Relaxed structures: Cd2HgZnTe4

Shear strain was applied to Cd2HgZnTe4 between [0001] and [11-20]. The strain is the decrease of the right angle between them, in hundredths of a radian. Only the atoms relaxed in the strained cells.

Cd2HgZnTe4 (P3m1), relaxed in HSE06 (our DFT code):
{"group": "P3m1", "cell": {"a": 4.559, "c": 15.011}, "sites": [["Cd", "1c", "2/3", "1/3", 0.0071], ["Cd", "1c", "2/3", "1/3", 0.4947], ["Hg", "1a", 0, 0, 0.7512], ["Te", "1a", 0, 0, 0.4274], ["Te", "1a", 0, 0, 0.9398], ["Te", "1c", "2/3", "1/3", 0.1967], ["Te", "1c", "2/3", "1/3", 0.6838], ["Zn", "1a", 0, 0, 0.2493]]}

Cd2HgZnTe4 (P3m1), relaxed in PBEsol (our DFT code):
{"group": "P3m1", "cell": {"a": 4.506, "c": 14.862}, "sites": [["Cd", "1c", "2/3", "1/3", 0.008], ["Cd", "1c", "2/3", "1/3", 0.4943], ["Hg", "1a", 0, 0, 0.7517], ["Te", "1a", 0, 0, 0.4266], ["Te", "1a", 0, 0, 0.9403], ["Te", "1c", "2/3", "1/3", 0.1973], ["Te", "1c", "2/3", "1/3", 0.6829], ["Zn", "1a", 0, 0, 0.2489]]}

Cd2HgZnTe4 (P3m1), relaxed in r2SCAN (our DFT code):
{"group": "P3m1", "cell": {"a": 4.549, "c": 15.018}, "sites": [["Cd", "1c", "2/3", "1/3", 0.008], ["Cd", "1c", "2/3", "1/3", 0.4942], ["Hg", "1a", 0, 0, 0.7518], ["Te", "1a", 0, 0, 0.4264], ["Te", "1a", 0, 0, 0.9402], ["Te", "1c", "2/3", "1/3", 0.1972], ["Te", "1c", "2/3", "1/3", 0.6828], ["Zn", "1a", 0, 0, 0.2493]]}

Cd2HgZnTe4 (P3m1), relaxed in HISS (our DFT code):
{"group": "P3m1", "cell": {"a": 4.531, "c": 14.93}, "sites": [["Cd", "1c", "2/3", "1/3", 0.0071], ["Cd", "1c", "2/3", "1/3", 0.4949], ["Hg", "1a", 0, 0, 0.7513], ["Te", "1a", 0, 0, 0.4274], ["Te", "1a", 0, 0, 0.9395], ["Te", "1c", "2/3", "1/3", 0.1965], ["Te", "1c", "2/3", "1/3", 0.684], ["Zn", "1a", 0, 0, 0.2494]]}

Cd2HgZnTe4 (P3m1), relaxed in LDA (CP2K):
{"group": "P3m1", "cell": {"a": 4.476, "c": 14.786}, "sites": [["Cd", "1c", "2/3", "1/3", 0.0085], ["Cd", "1c", "2/3", "1/3", 0.4943], ["Hg", "1a", 0, 0, 0.7518], ["Te", "1a", 0, 0, 0.4261], ["Te", "1a", 0, 0, 0.9403], ["Te", "1c", "2/3", "1/3", 0.1976], ["Te", "1c", "2/3", "1/3", 0.6828], ["Zn", "1a", 0, 0, 0.2486]]}

Cd2HgZnTe4 (P3m1), +2.25% shear strain between [0001] and [11-20], relaxed in HSE06 (our DFT code):
8
Lattice="0.0256 2.2795 -3.9483 0.0256 2.2795 3.9483 15.0106 0.1692 0" pbc="T T T"
Cd 0.133 2.274 -1.316
Te 2.977 2.327 -1.317
Cd 7.451 2.342 -1.315
Te 10.29 2.406 -1.317
Zn 3.742 0.046 0
Te 14.107 0.17 0.001
Te 6.467 4.629 0.001
Hg 11.328 4.677 -0.001

Cd2HgZnTe4 (P3m1), +2.25% shear strain between [0001] and [11-20], relaxed in PBEsol (our DFT code):
8
Lattice="0.0253 2.2531 -3.9025 0.0253 2.2531 3.9025 14.8617 0.1672 0" pbc="T T T"
Cd 0.145 2.249 -1.3
Te 2.957 2.3 -1.302
Cd 7.372 2.311 -1.3
Te 10.175 2.38 -1.302
Zn 3.699 0.044 -0.001
Te 13.974 0.17 0.001
Te 6.39 4.572 0.001
Hg 11.222 4.626 -0.001

Cd2HgZnTe4 (P3m1), +2.25% shear strain between [0001] and [11-20], relaxed in r2SCAN (our DFT code):
8
Lattice="0.0256 2.2745 -3.9395 0.0256 2.2745 3.9395 15.0184 0.1688 0" pbc="T T T"
Cd 0.146 2.273 -1.312
Te 2.988 2.324 -1.314
Cd 7.448 2.331 -1.312
Te 10.28 2.4 -1.314
Zn 3.745 0.047 0
Te 14.12 0.174 0.001
Te 6.455 4.614 0.001
Hg 11.342 4.667 -0.001

Cd2HgZnTe4 (P3m1), +2.25% shear strain between [0001] and [11-20], relaxed in HISS (our DFT code):
8
Lattice="0.0255 2.2653 -3.9237 0.0255 2.2653 3.9237 14.9287 0.1681 0" pbc="T T T"
Cd 0.131 2.26 -1.307
Te 2.96 2.314 -1.309
Cd 7.413 2.327 -1.307
Te 10.236 2.39 -1.309
Zn 3.723 0.046 0
Te 14.026 0.169 0.001
Te 6.431 4.6 0.001
Hg 11.266 4.646 -0.001

Cd2HgZnTe4 (P3m1), +2.25% shear strain between [0001] and [11-20], relaxed in LDA (CP2K):
8
Lattice="0.0252 2.238 -3.8764 0.0252 2.238 3.8764 14.784 0.1661 0" pbc="T T T"
Cd 0.151 2.236 -1.291
Te 2.947 2.285 -1.293
Cd 7.333 2.294 -1.291
Te 10.12 2.363 -1.293
Zn 3.676 0.045 -0.001
Te 13.901 0.171 0.001
Te 6.349 4.54 0.001
Hg 11.165 4.593 -0.001

Cd2HgZnTe4 (P3m1), +4.5% shear strain between [0001] and [11-20], relaxed in HSE06 (our DFT code):
8
Lattice="0.0512 2.2795 -3.9483 0.0512 2.2795 3.9483 15.0106 0.3383 0" pbc="T T T"
Cd 0.158 2.269 -1.314
Te 3.003 2.375 -1.319
Cd 7.477 2.404 -1.313
Te 10.315 2.531 -1.32
Zn 3.742 0.092 -0.001
Te 14.107 0.341 0.003
Te 6.519 4.698 0.003
Hg 11.379 4.796 -0.003

Cd2HgZnTe4 (P3m1), +4.5% shear strain between [0001] and [11-20], relaxed in PBEsol (our DFT code):
8
Lattice="0.0507 2.2531 -3.9025 0.0507 2.2531 3.9025 14.8617 0.3344 0" pbc="T T T"
Cd 0.17 2.245 -1.298
Te 2.983 2.347 -1.305
Cd 7.397 2.369 -1.298
Te 10.2 2.506 -1.304
Zn 3.699 0.088 -0.003
Te 13.974 0.34 0.003
Te 6.442 4.639 0.003
Hg 11.272 4.746 -0.002

Cd2HgZnTe4 (P3m1), +4.5% shear strain between [0001] and [11-20], relaxed in r2SCAN (our DFT code):
8
Lattice="0.0512 2.2745 -3.9395 0.0512 2.2745 3.9395 15.0184 0.3376 0" pbc="T T T"
Cd 0.172 2.271 -1.309
Te 3.013 2.373 -1.316
Cd 7.474 2.387 -1.31
Te 10.306 2.526 -1.319
Zn 3.745 0.094 -0.002
Te 14.12 0.349 0.004
Te 6.507 4.678 0.003
Hg 11.393 4.785 -0.005

Cd2HgZnTe4 (P3m1), +4.5% shear strain between [0001] and [11-20], relaxed in HISS (our DFT code):
8
Lattice="0.0509 2.2653 -3.9237 0.0509 2.2653 3.9237 14.9287 0.3362 0" pbc="T T T"
Cd 0.156 2.255 -1.305
Te 2.985 2.362 -1.311
Cd 7.439 2.389 -1.305
Te 10.262 2.514 -1.312
Zn 3.723 0.092 -0.001
Te 14.026 0.339 0.003
Te 6.482 4.67 0.003
Hg 11.317 4.762 -0.004

Cd2HgZnTe4 (P3m1), +4.5% shear strain between [0001] and [11-20], relaxed in LDA (CP2K):
8
Lattice="0.0504 2.238 -3.8764 0.0504 2.238 3.8764 14.784 0.3321 0" pbc="T T T"
Cd 0.176 2.234 -1.288
Te 2.972 2.333 -1.296
Cd 7.359 2.349 -1.289
Te 10.144 2.488 -1.297
Zn 3.676 0.089 -0.003
Te 13.901 0.342 0.005
Te 6.4 4.604 0.003
Hg 11.215 4.711 -0.004

Cd2HgZnTe4 (P3m1), +6.75% shear strain between [0001] and [11-20], relaxed in HSE06 (our DFT code):
8
Lattice="0.0768 2.2795 -3.9483 0.0768 2.2795 3.9483 15.0106 0.5075 0" pbc="T T T"
Cd 0.184 2.265 -1.311
Te 3.028 2.423 -1.322
Cd 7.503 2.465 -1.31
Te 10.34 2.657 -1.325
Zn 3.742 0.137 -0.003
Te 14.107 0.512 0.007
Te 6.571 4.767 0.007
Hg 11.43 4.914 -0.007

Cd2HgZnTe4 (P3m1), +6.75% shear strain between [0001] and [11-20], relaxed in PBEsol (our DFT code):
8
Lattice="0.076 2.2531 -3.9025 0.076 2.2531 3.9025 14.8617 0.5016 0" pbc="T T T"
Cd 0.195 2.243 -1.293
Te 3.008 2.395 -1.309
Cd 7.423 2.426 -1.295
Te 10.224 2.631 -1.31
Zn 3.7 0.132 -0.006
Te 13.974 0.512 0.01
Te 6.494 4.704 0.006
Hg 11.322 4.862 -0.007

Cd2HgZnTe4 (P3m1), +6.75% shear strain between [0001] and [11-20], relaxed in r2SCAN (our DFT code):
8
Lattice="0.0768 2.2745 -3.9395 0.0768 2.2745 3.9395 15.0184 0.5063 0" pbc="T T T"
Cd 0.197 2.271 -1.304
Te 3.039 2.422 -1.32
Cd 7.5 2.443 -1.307
Te 10.33 2.651 -1.326
Zn 3.745 0.141 -0.004
Te 14.12 0.524 0.01
Te 6.559 4.743 0.007
Hg 11.444 4.901 -0.011

Cd2HgZnTe4 (P3m1), +6.75% shear strain between [0001] and [11-20], relaxed in HISS (our DFT code):
8
Lattice="0.0764 2.2653 -3.9237 0.0764 2.2653 3.9237 14.9287 0.5043 0" pbc="T T T"
Cd 0.181 2.25 -1.302
Te 3.01 2.41 -1.314
Cd 7.465 2.451 -1.302
Te 10.287 2.638 -1.317
Zn 3.723 0.139 -0.003
Te 14.025 0.508 0.008
Te 6.534 4.739 0.007
Hg 11.368 4.878 -0.008

Cd2HgZnTe4 (P3m1), +6.75% shear strain between [0001] and [11-20], relaxed in LDA (CP2K):
8
Lattice="0.0756 2.238 -3.8764 0.0756 2.238 3.8764 14.784 0.4982 0" pbc="T T T"
Cd 0.201 2.232 -1.282
Te 2.997 2.381 -1.301
Cd 7.384 2.406 -1.285
Te 10.168 2.611 -1.303
Zn 3.676 0.134 -0.007
Te 13.901 0.513 0.011
Te 6.452 4.669 0.007
Hg 11.266 4.826 -0.009
